Relaxed structures: LuTaO4

In LuTaO4, a fraction x of the Ta atoms was replaced by Nb. Every composition used one cell of 12 atoms with 2 of these sites, and the atoms and the lattice relaxed.

Lu2TaNbO8 (Immm), unstable to distortion according to a learned potential, relaxed in PBEsol (VASP):
{"group": "Immm", "cell": {"a": 6.37, "b": 6.837, "c": 7.01}, "sites": [["Lu", "4f", 0.2497, 0, 0.5], ["Nb", "2a", 0, 0, 0], ["O", "4g", 0, 0.2833, 0], ["O", "4h", 0, 0.2145, 0.5], ["O", "8m", 0.249, 0.5, 0.3189], ["Ta", "2b", 0, 0.5, 0.5]]}
